Relaxed structures: SO3

Biaxial strain was applied to SO3 in the (001) plane. Positive strain is tensile. The atoms and the rest of the lattice relaxed, so that the only stress is the imposed one.

SO3 (P21/c), relaxed in r2SCAN+D3(BJ) (VASP):
{"group": "P2_1/c", "cell": {"a": 6.034, "b": 4.036, "c": 8.819, "beta": 109.76}, "sites": [["O", "4e", 0.003, 0.7268, 0.1651], ["O", "4e", 0.2869, 0.6944, 0.94], ["O", "4e", 0.2984, 0.145, 0.2055], ["S", "4e", 0.1815, 0.5242, 0.7949]]}

SO3 (P21/c), relaxed in rev-vdW-DF2 (VASP):
{"group": "P2_1/c", "cell": {"a": 6.111, "b": 4.077, "c": 8.932, "beta": 109.54}, "sites": [["O", "4e", 0.0029, 0.7269, 0.1639], ["O", "4e", 0.2863, 0.6945, 0.9387], ["O", "4e", 0.2973, 0.1452, 0.2045], ["S", "4e", 0.1813, 0.5241, 0.7943]]}

SO3 (P21/c), +1% biaxial strain in the (001) plane, relaxed in r2SCAN+D3(BJ) (VASP):
{"group": "P2_1/c", "cell": {"a": 6.093, "b": 4.077, "c": 8.806, "beta": 110.37}, "sites": [["O", "4e", 0.0022, 0.7291, 0.1654], ["O", "4e", 0.2851, 0.689, 0.9422], ["O", "4e", 0.2954, 0.1435, 0.206], ["S", "4e", 0.1797, 0.5221, 0.7957]]}

SO3 (P21/c), +1% biaxial strain in the (001) plane, relaxed in rev-vdW-DF2 (VASP):
{"group": "P2_1/c", "cell": {"a": 6.172, "b": 4.118, "c": 8.921, "beta": 110.33}, "sites": [["O", "4e", 0.002, 0.7279, 0.1642], ["O", "4e", 0.285, 0.6904, 0.9414], ["O", "4e", 0.2944, 0.1427, 0.2055], ["S", "4e", 0.1797, 0.5232, 0.7954]]}

SO3 (P21/c), +2% biaxial strain in the (001) plane, relaxed in r2SCAN+D3(BJ) (VASP):
{"group": "P2_1/c", "cell": {"a": 6.154, "b": 4.117, "c": 8.798, "beta": 110.98}, "sites": [["O", "4e", 0.0013, 0.7309, 0.1659], ["O", "4e", 0.2836, 0.684, 0.9442], ["O", "4e", 0.2921, 0.1417, 0.2062], ["S", "4e", 0.178, 0.5204, 0.7963]]}

SO3 (P21/c), +2% biaxial strain in the (001) plane, relaxed in rev-vdW-DF2 (VASP):
{"group": "P2_1/c", "cell": {"a": 6.233, "b": 4.159, "c": 8.912, "beta": 110.9}, "sites": [["O", "4e", 0.0011, 0.7297, 0.1645], ["O", "4e", 0.2834, 0.6856, 0.9432], ["O", "4e", 0.291, 0.1409, 0.2056], ["S", "4e", 0.1779, 0.5216, 0.7959]]}

SO3 (P21/c), +3% biaxial strain in the (001) plane, relaxed in r2SCAN+D3(BJ) (VASP):
{"group": "P2_1/c", "cell": {"a": 6.215, "b": 4.157, "c": 8.792, "beta": 111.58}, "sites": [["O", "4e", 0.0007, 0.7326, 0.1664], ["O", "4e", 0.282, 0.6788, 0.9464], ["O", "4e", 0.2889, 0.1397, 0.2066], ["S", "4e", 0.1763, 0.5187, 0.797]]}

SO3 (P21/c), +3% biaxial strain in the (001) plane, relaxed in rev-vdW-DF2 (VASP):
{"group": "P2_1/c", "cell": {"a": 6.295, "b": 4.199, "c": 8.908, "beta": 111.46}, "sites": [["O", "4e", 0.0004, 0.7309, 0.165], ["O", "4e", 0.2819, 0.6809, 0.945], ["O", "4e", 0.2876, 0.1387, 0.2057], ["S", "4e", 0.1761, 0.5204, 0.7964]]}

SO3 (P21/c), +3% biaxial strain in the (001) plane, other dimensions held, relaxed in r2SCAN+D3(BJ) (VASP):
{"group": "P2_1/c", "cell": {"a": 6.214, "b": 4.157, "c": 8.853, "beta": 110.33}, "sites": [["O", "4e", 0.002, 0.735, 0.1674], ["O", "4e", 0.2783, 0.6757, 0.9422], ["O", "4e", 0.2887, 0.1415, 0.2046], ["S", "4e", 0.1751, 0.5164, 0.7951]]}

SO3 (P21/c), +3% biaxial strain in the (001) plane, other dimensions held, relaxed in rev-vdW-DF2 (VASP):
{"group": "P2_1/c", "cell": {"a": 6.294, "b": 4.199, "c": 8.962, "beta": 110.08}, "sites": [["O", "4e", 0.0019, 0.7334, 0.166], ["O", "4e", 0.278, 0.6775, 0.9406], ["O", "4e", 0.2871, 0.1409, 0.2031], ["S", "4e", 0.1748, 0.5177, 0.7943]]}
